Relaxed structures: NaH

Films of NaH with (001) faces were cut to different thicknesses. Each has the bulk's composition, and bare surfaces. The in-plane lattice was held at the bulk's, and all atoms relaxed.

The (001) surface of NaH (Fm-3m), 12.0 Å film, relaxed in r2SCAN (VASP):
10
Lattice="3.3793 0 0 0 3.3793 0 0 0 22.5728" pbc="T T F"
H 0 0 6.488
Na 1.69 1.69 6.506
Na 0 0 8.892
H 1.69 1.69 8.892
H 0 0 11.286
Na 1.69 1.69 11.286
Na 0 0 13.68
H 1.69 1.69 13.68
H 0 0 16.085
Na 1.69 1.69 16.066

The (001) surface of NaH (Fm-3m), 16.8 Å film, relaxed in r2SCAN (VASP) (doubtful):
14
Lattice="3.3793 0 0 0 3.3793 0 0 0 27.3593" pbc="T T F"
H 0 0 6.497
Na 1.69 1.69 6.519
Na 0 0 8.895
H 1.69 1.69 8.898
H 0 0 11.292
Na 1.69 1.69 11.296
Na 0 0 13.68
H 1.69 1.69 13.68
H 0 0 16.067
Na 1.69 1.69 16.063
Na 0 0 18.465
H 1.69 1.69 18.461
Na 1.69 1.69 20.84
H 0 0 20.863

The (001) surface of NaH (Fm-3m), 16.8 Å film, relaxed in PBEsol (GPAW):
14
Lattice="3.3785 0 0 0 3.3785 0 0 0 27.3593" pbc="T T F"
H 0 0 6.472
Na 1.689 1.689 6.489
Na 0 0 8.875
H 1.689 1.689 8.876
H 0 0 11.278
Na 1.689 1.689 11.278
Na 0 0 13.68
H 1.689 1.689 13.68
H 0 0 16.082
Na 1.689 1.689 16.082
Na 0 0 18.484
H 1.689 1.689 18.483
H 0 0 20.887
Na 1.689 1.689 20.87

The (001) surface of NaH (Fm-3m), 21.5 Å film, relaxed in r2SCAN (VASP):
18
Lattice="3.3793 0 0 0 3.3793 0 0 0 32.1457" pbc="T T F"
H 0 0 6.462
Na 1.69 1.69 6.48
Na 0 0 8.865
H 1.69 1.69 8.866
H 0 0 11.266
Na 1.69 1.69 11.263
Na 0 0 13.675
H 1.69 1.69 13.672
H 0 0 16.073
Na 1.69 1.69 16.073
Na 0 0 18.471
H 1.69 1.69 18.474
H 0 0 20.879
Na 1.69 1.69 20.882
Na 0 0 23.281
H 1.69 1.69 23.28
H 0 0 25.684
Na 1.69 1.69 25.665

The (001) surface of NaH (Fm-3m), 21.5 Å film, relaxed in PBEsol (GPAW):
18
Lattice="3.3785 0 0 0 3.3785 0 0 0 32.1457" pbc="T T F"
H 0 0 6.462
Na 1.689 1.689 6.479
Na 0 0 8.865
H 1.689 1.689 8.867
H 0 0 11.268
Na 1.689 1.689 11.268
Na 0 0 13.67
H 1.689 1.689 13.671
H 0 0 16.073
Na 1.689 1.689 16.073
Na 0 0 18.475
H 1.689 1.689 18.475
H 0 0 20.877
Na 1.689 1.689 20.878
Na 0 0 23.28
H 1.689 1.689 23.279
H 0 0 25.683
Na 1.689 1.689 25.666
